Relaxed structures: Tl2As2TiS6

Films of Tl2As2TiS6 with (10-10) faces were cut to different thicknesses. Each has the bulk's composition, and bare surfaces. The in-plane lattice was held at the bulk's, and all atoms relaxed.

The (10-10) surface of Tl2As2TiS6 (P-3), 5.7 Å film, relaxed in PBE (VASP):
11
Lattice="6.6038 0 0 0 7.4161 0 0 0 16.8127" pbc="T T F"
S 3.295 6.697 6.05
As 1.179 0.036 6.623
Tl 4.516 3.964 6.672
S 2.093 1.985 7.497
S 5.425 1.169 8.265
Ti 3.302 0 8.406
S 1.179 6.247 8.548
S 4.511 5.431 9.315
Tl 2.088 3.452 10.141
As 5.424 7.38 10.189
S 3.309 0.719 10.762

The (10-10) surface of Tl2As2TiS6 (P-3), 11.4 Å film, relaxed in PBE (VASP):
22
Lattice="6.6038 0 0 0 7.4161 0 0 0 22.5317" pbc="T T F"
Tl 6.365 4.132 6.375
S 4.093 5.993 6.66
As 0.231 0.231 6.933
S 2.018 1.61 7.012
S 5.281 1.49 8.056
Ti 3.374 7.379 8.187
S 1.107 6.131 8.508
S 4.482 6.101 10.101
Tl 0.016 3.399 10.291
S 2.55 1.45 10.386
As 6.511 7.287 10.519
As 3.395 0.129 12.013
S 0.752 5.966 12.146
Tl 3.286 4.017 12.241
S 5.423 1.315 12.43
S 2.195 1.285 14.024
Ti 6.531 0.037 14.345
S 4.624 5.926 14.475
S 1.283 5.806 15.52
As 3.071 7.185 15.599
S 5.812 1.423 15.872
Tl 3.541 3.284 16.156

The (10-10) surface of Tl2As2TiS6 (P-3), 17.2 Å film, relaxed in PBE (VASP):
33
Lattice="6.6038 0 0 0 7.4161 0 0 0 28.2508" pbc="T T F"
S 3.232 6.574 6.311
As 0.448 0.612 6.903
Tl 5.341 4.695 6.903
S 1.922 2.199 7.387
S 5.299 1.648 7.99
Ti 3.306 0.312 8.188
S 1.076 6.439 8.621
S 4.485 6.055 9.632
As 6.303 7.286 10.329
S 2.76 1.665 10.375
Tl 0.057 3.106 10.488
S 0.488 6.062 12.084
Tl 3.293 4.509 12.227
As 3.217 0.505 12.264
S 5.167 1.569 12.924
S 1.775 1.599 13.67
Ti 0 0 14.125
S 4.829 5.817 14.581
S 1.437 5.847 15.327
Tl 3.311 2.907 16.024
As 3.387 6.912 15.987
S 6.116 1.354 16.167
Tl 6.547 4.31 17.763
As 0.301 0.13 17.922
S 3.844 5.751 17.875
S 2.119 1.361 18.619
S 5.528 0.977 19.63
Ti 3.298 7.104 20.063
S 1.304 5.768 20.261
S 4.681 5.217 20.864
Tl 1.263 2.721 21.347
As 6.156 6.804 21.348
S 3.372 0.842 21.94
